Relaxed structures: Ge3N4

In Ge3N4, one Ge atom in 12 was replaced by Te or Pt. All runs used one cell of 28 atoms, in which the atoms and the lattice relaxed.

Te substituting for Ge in Ge3N4 (P63/m), 1 in 12, relaxed in HSE06:
28
Lattice="0.0142 -0.1384 6.2283 8.0082 0.1252 0.0155 4.1129 7.0627 -0.1475" pbc="T T T"
N 8.126 4.972 0.311
N 5.189 4.798 0.621
Ge 9.82 5.559 0.591
Ge 6.622 6.008 0.585
N 5.466 0.298 0.812
N 1.494 2.261 0.812
Te 7.602 3.088 0.939
Ge 4.33 4.196 2.172
N 10.63 5.016 2.165
N 6.604 6.905 2.189
N 4.115 2.368 2.303
Ge 2.398 1.695 2.352
Ge 5.49 1.13 2.457
N 7.207 1.65 2.635
N 8.011 4.59 3.604
N 5.205 4.67 3.726
Ge 9.712 5.327 3.744
Ge 6.644 5.848 3.719
N 1.614 2.24 3.921
Ge 7.823 2.736 3.927
N 5.203 0.076 3.966
Ge 4.364 4.125 5.279
N 10.693 4.97 5.267
N 6.512 6.862 5.275
Ge 5.46 1.103 5.479
Ge 2.387 1.647 5.456
N 7.022 2.139 5.453
N 4.094 2.315 5.454

Te substituting for Ge in Ge3N4 (P63/m), 1 in 12, relaxed in PBEsol:
28
Lattice="0.0168 -0.1398 6.2328 8.0253 0.1214 0.0187 4.118 7.0803 -0.1471" pbc="T T T"
N 8.143 4.991 0.254
N 5.243 4.779 0.625
Ge 9.843 5.555 0.596
Ge 6.651 6.039 0.583
N 5.45 0.282 0.825
N 1.501 2.298 0.817
Te 7.593 3.102 0.964
Ge 4.357 4.201 2.178
N 10.676 5.034 2.171
N 6.601 6.937 2.192
N 4.122 2.373 2.316
Ge 2.394 1.716 2.355
Ge 5.486 1.118 2.47
N 7.216 1.636 2.641
N 8.029 4.595 3.565
N 5.253 4.66 3.728
Ge 6.675 5.877 3.722
Ge 9.744 5.316 3.752
N 1.611 2.286 3.926
Ge 7.816 2.743 3.942
N 5.174 0.05 3.976
Ge 4.397 4.125 5.284
N 10.745 4.99 5.277
N 6.491 6.893 5.279
Ge 5.458 1.085 5.491
Ge 2.381 1.668 5.464
N 7.032 2.108 5.469
N 4.102 2.315 5.462

Te substituting for Ge in Ge3N4 (P63/m), 1 in 12, relaxed in r2SCAN:
28
Lattice="0.0169 -0.135 6.2363 8.0193 0.1272 0.019 4.1201 7.0724 -0.1419" pbc="T T T"
N 8.136 4.986 0.317
N 5.198 4.81 0.625
Ge 9.833 5.568 0.602
Ge 6.631 6.023 0.592
N 5.469 0.3 0.818
N 1.505 2.273 0.814
Te 7.603 3.086 0.947
Ge 4.339 4.206 2.18
N 10.65 5.029 2.177
N 6.61 6.921 2.199
N 4.125 2.376 2.311
Ge 2.405 1.703 2.356
Ge 5.499 1.133 2.464
N 7.226 1.642 2.646
N 8.023 4.599 3.612
N 5.221 4.675 3.734
Ge 6.655 5.862 3.73
Ge 9.729 5.336 3.757
N 1.623 2.256 3.926
Ge 7.837 2.74 3.937
N 5.2 0.076 3.973
Ge 4.373 4.136 5.291
N 10.712 4.985 5.283
N 6.515 6.879 5.287
Ge 5.468 1.105 5.488
Ge 2.393 1.657 5.464
N 7.043 2.119 5.457
N 4.104 2.323 5.464

Pt substituting for Ge in Ge3N4 (P63/m), 1 in 12, relaxed in HSE06:
28
Lattice="0 0 6.1467 7.856 0.1689 0 4.0754 7.1997 0" pbc="T T T"
N 5.38 0.286 0.768
N 1.429 2.493 0.768
Pt 7.383 3.425 0.768
N 5.433 4.585 0.768
N 8.027 5.174 0.768
Ge 9.775 5.701 0.768
Ge 6.51 6.215 0.768
Ge 5.379 1.224 2.325
Ge 2.215 1.826 2.286
N 6.885 2.216 2.339
N 3.972 2.395 2.292
Ge 4.365 4.164 2.317
N 10.619 5.229 2.304
N 6.324 7.136 2.32
N 5.226 0.185 3.842
N 1.495 2.403 3.842
Ge 7.572 3.037 3.842
N 5.223 4.722 3.842
N 7.917 4.899 3.842
Ge 9.644 5.57 3.842
Ge 6.507 6.085 3.842
N 6.885 2.216 5.345
Ge 5.379 1.224 5.358
Ge 2.215 1.826 5.398
N 3.972 2.395 5.392
Ge 4.365 4.164 5.366
N 10.619 5.229 5.379
N 6.324 7.136 5.364

Pt substituting for Ge in Ge3N4 (P63/m), 1 in 12, relaxed in PBEsol:
28
Lattice="0 0 6.1567 7.8542 0.1545 0 4.061 7.2147 0" pbc="T T T"
N 5.325 0.259 0.77
N 9.286 2.715 0.77
Pt 7.362 3.417 0.77
N 5.449 4.572 0.77
N 8.009 5.165 0.77
Ge 9.77 5.689 0.77
Ge 6.503 6.241 0.77
Ge 5.364 1.207 2.329
Ge 2.193 1.841 2.29
N 6.914 2.154 2.329
N 3.963 2.393 2.295
Ge 4.369 4.163 2.32
N 10.64 5.256 2.31
N 6.278 7.16 2.326
N 5.176 0.159 3.848
N 1.492 2.465 3.848
Ge 7.536 3.038 3.848
N 5.256 4.69 3.848
N 7.909 4.902 3.848
Ge 9.644 5.559 3.848
Ge 6.508 6.106 3.848
Ge 5.364 1.207 5.367
Ge 2.193 1.841 5.406
N 6.914 2.154 5.367
N 3.963 2.393 5.401
Ge 4.369 4.163 5.376
N 10.64 5.256 5.386
N 6.278 7.16 5.37

Pt substituting for Ge in Ge3N4 (P63/m), 1 in 12, relaxed in r2SCAN:
28
Lattice="0 0 6.1527 7.8706 0.1631 0 4.0775 7.2063 0" pbc="T T T"
N 5.368 0.283 0.769
N 1.454 2.519 0.769
Pt 7.4 3.416 0.769
N 5.431 4.591 0.769
N 8.033 5.179 0.769
Ge 9.784 5.706 0.769
Ge 6.512 6.222 0.769
Ge 5.386 1.222 2.328
Ge 2.222 1.827 2.29
N 6.923 2.171 2.343
N 3.982 2.4 2.296
Ge 4.363 4.174 2.319
N 10.635 5.242 2.308
N 6.322 7.143 2.324
N 5.209 0.179 3.845
N 1.507 2.422 3.845
Ge 7.588 3.025 3.845
N 5.231 4.718 3.845
N 7.925 4.895 3.845
Ge 9.652 5.571 3.845
Ge 6.514 6.087 3.845
N 6.923 2.171 5.348
Ge 5.386 1.222 5.363
Ge 2.222 1.827 5.401
N 3.982 2.4 5.395
Ge 4.363 4.174 5.372
N 10.635 5.242 5.383
N 6.322 7.143 5.367
